Relaxed structures: ScVCr2O6

In ScVCr2O6, every V atom was replaced by Fe or Ni. Each began in the structure of ScVCr2O6, and the atoms and the lattice relaxed within its symmetry.

ScVCr2O6 (R3), spin-polarized, not the ground state, relaxed in PBEsol (VASP):
{"group": "R3", "cell": {"a": 5.063, "c": 13.665}, "sites": [["Cr", "3a", 0, 0, 0.2896], ["Cr", "3a", 0, 0, 0.7951], ["O", "9b", 0.005, 0.3122, 0.8886], ["O", "9b", 0.0232, 0.7153, 0.3918], ["Sc", "3a", 0, 0, 0.0005], ["V", "3a", 0, 0, 0.4914]]}

ScFeCr2O6 (R3), spin-polarized, not the ground state, relaxed in PBEsol (VASP):
{"group": "R3", "cell": {"a": 5.079, "c": 13.538}, "sites": [["Cr", "3a", 0, 0, 0.2065], ["Cr", "3a", 0, 0, 0.7072], ["Fe", "3a", 0, 0, 0.4997], ["O", "9b", 0.0379, 0.3538, 0.779], ["O", "9b", 0.0514, 0.6971, 0.278], ["Sc", "3a", 0, 0, 0.9978]]}

ScNiCr2O6 (R3), spin-polarized, not the ground state, relaxed in PBEsol (VASP):
{"group": "R3", "cell": {"a": 5.026, "c": 13.475}, "sites": [["Cr", "3a", 0, 0, 0.2031], ["Cr", "3a", 0, 0, 0.7094], ["Ni", "3a", 0, 0, 0.5095], ["O", "9b", 0.0368, 0.3491, 0.7777], ["O", "9b", 0.053, 0.701, 0.2769], ["Sc", "3a", 0, 0, 0.9963]]}
